Relaxed structures: ZrTiSn

One point defect at a time was put into ZrTiSn: Ti vacancy; Ti-on-Zr antisite. The perfect cell has 27 atoms. Its lattice was held, and the atoms relaxed.

ZrTiSn (P31m), relaxed in r2SCAN:
{"group": "P31m", "cell": {"a": 7.474, "c": 3.884}, "sites": [["Sn", "1a", 0, 0, 0.9999], ["Sn", "2b", "1/3", "2/3", 0.5001], ["Ti", "3c", 0, 0.2544, 0.4999], ["Zr", "3c", 0, 0.5965, 0.0001]]}

ZrTiSn (P31m), relaxed in PBEsol:
{"group": "P31m", "cell": {"a": 7.43, "c": 3.82}, "sites": [["Sn", "1a", 0, 0, 0.9999], ["Sn", "2b", "1/3", "2/3", 0.5001], ["Ti", "3c", 0, 0.2565, 0.4999], ["Zr", "3c", 0, 0.5974, 0.0001]]}

A neutral Ti vacancy in ZrTiSn (P31m), 27-atom cell, relaxed in r2SCAN:
26
Lattice="3.7371 -6.4729 -3.8843 -7.4742 0 -3.8843 3.7371 6.4729 -3.8843" pbc="T T T"
Sn -0.142 0.246 -11.408
Ti -0.98 -1.748 -9.706
Ti 2.004 -0.025 -9.706
Sn -0.161 0.278 -8.022
Zr -2.203 -3.797 -7.837
Zr 1.467 -2.541 -7.835
Zr 4.39 0.009 -7.837
Zr -3.102 -0.086 -7.716
Zr 1.625 2.644 -7.716
Zr -2.263 3.919 -7.708
Ti -0.928 -1.572 -6.006
Ti 1.825 0.017 -6.006
Sn 0.026 -4.279 -5.868
Sn 3.692 -2.162 -5.868
Sn -3.751 -2.243 -5.773
Sn -3.71 2.093 -5.83
Sn 3.818 2.127 -5.773
Sn 0.043 4.26 -5.83
Ti -5.651 -0.042 -5.66
Ti -0.912 1.579 -5.744
Ti 2.862 4.873 -5.66
Zr 1.553 -2.691 -3.865
Sn 0.079 -0.136 -3.892
Zr -2.979 -0.044 -3.872
Zr 1.528 2.558 -3.872
Ti -0.909 1.574 -2.014

A neutral Ti vacancy in ZrTiSn (P31m), 27-atom cell, relaxed in PBEsol:
26
Lattice="3.7149 -6.4345 -3.8202 -7.4299 0 -3.8202 3.7149 6.4345 -3.8202" pbc="T T T"
Ti -0.851 -1.708 -9.789
Ti 1.905 -0.117 -9.789
Sn -0.135 0.233 -7.921
Zr -2.157 -3.697 -7.768
Zr 1.463 -2.534 -7.752
Zr 4.28 0.019 -7.768
Zr -3.074 -0.116 -7.605
Zr 1.637 2.604 -7.605
Zr -2.141 3.709 -7.583
Ti -0.901 -1.562 -5.906
Ti 1.803 0 -5.906
Sn -0.011 -4.263 -5.824
Sn 3.697 -2.122 -5.824
Sn -3.714 -2.213 -5.691
Sn -3.685 2.016 -5.738
Sn 3.773 2.11 -5.691
Sn 0.096 4.199 -5.738
Ti -0.863 1.494 -5.624
Ti -5.725 -0.032 -5.241
Ti 2.89 4.942 -5.241
Zr 1.605 -2.78 -3.844
Zr -2.936 -0.073 -3.804
Zr 1.532 2.506 -3.804
Sn 0.14 -0.242 -3.727
Sn 3.256 -5.639 -3.369
Ti -0.931 1.613 -2.076

A neutral Ti-on-Zr antisite in ZrTiSn (P31m), 27-atom cell, relaxed in r2SCAN:
27
Lattice="3.7371 -6.4729 -3.8843 -7.4742 0 -3.8843 3.7371 6.4729 -3.8843" pbc="T T T"
Ti -0.969 -1.651 -9.703
Ti 1.915 0.014 -9.703
Ti -0.954 1.652 -9.728
Zr -2.212 -3.872 -7.755
Zr 1.508 -2.613 -7.76
Zr -3.015 0.022 -7.783
Sn -0.001 0.002 -7.772
Zr 4.459 -0.02 -7.755
Zr 1.489 2.622 -7.783
Zr -2.226 3.856 -7.776
Sn -3.728 6.458 -7.762
Sn -3.771 -2.155 -5.872
Sn 3.752 2.188 -5.872
Ti 2.796 -4.843 -5.824
Sn 0.033 -4.292 -5.78
Sn 3.7 -2.175 -5.78
Ti -0.962 -1.65 -5.831
Ti -5.573 0.002 -5.832
Ti 1.91 0.008 -5.831
Ti -0.947 1.64 -5.814
Sn -3.733 2.161 -5.825
Sn -0.005 4.313 -5.825
Ti 2.785 4.827 -5.832
Ti 1.497 -2.593 -3.883
Zr -3.015 -0.001 -3.883
Sn 0.021 -0.036 -3.89
Zr 1.508 2.61 -3.883

A neutral Ti-on-Zr antisite in ZrTiSn (P31m), 27-atom cell, relaxed in PBEsol:
27
Lattice="3.7149 -6.4345 -3.8202 -7.4299 0 -3.8202 3.7149 6.4345 -3.8202" pbc="T T T"
Ti -0.956 1.655 -9.568
Ti -0.973 -1.656 -9.543
Ti 1.92 0.014 -9.543
Zr -2.991 0.023 -7.655
Zr 1.476 2.602 -7.655
Zr -2.216 3.838 -7.65
Zr -2.201 -3.855 -7.626
Zr 1.496 -2.591 -7.629
Sn -0.001 0.001 -7.645
Zr 4.439 -0.022 -7.626
Sn -3.706 6.418 -7.632
Sn -3.749 -2.142 -5.777
Sn 3.729 2.176 -5.777
Ti 2.774 -4.804 -5.728
Sn 0.034 -4.267 -5.682
Sn 3.678 -2.163 -5.682
Ti -0.966 -1.653 -5.735
Ti -5.524 0.004 -5.734
Ti 1.915 0.01 -5.735
Ti -0.948 1.642 -5.719
Sn -3.709 2.149 -5.729
Sn -0.007 4.287 -5.729
Ti 2.758 4.786 -5.734
Ti 1.484 -2.57 -3.819
Zr -2.992 -0.001 -3.819
Sn 0.021 -0.037 -3.827
Zr 1.497 2.59 -3.819
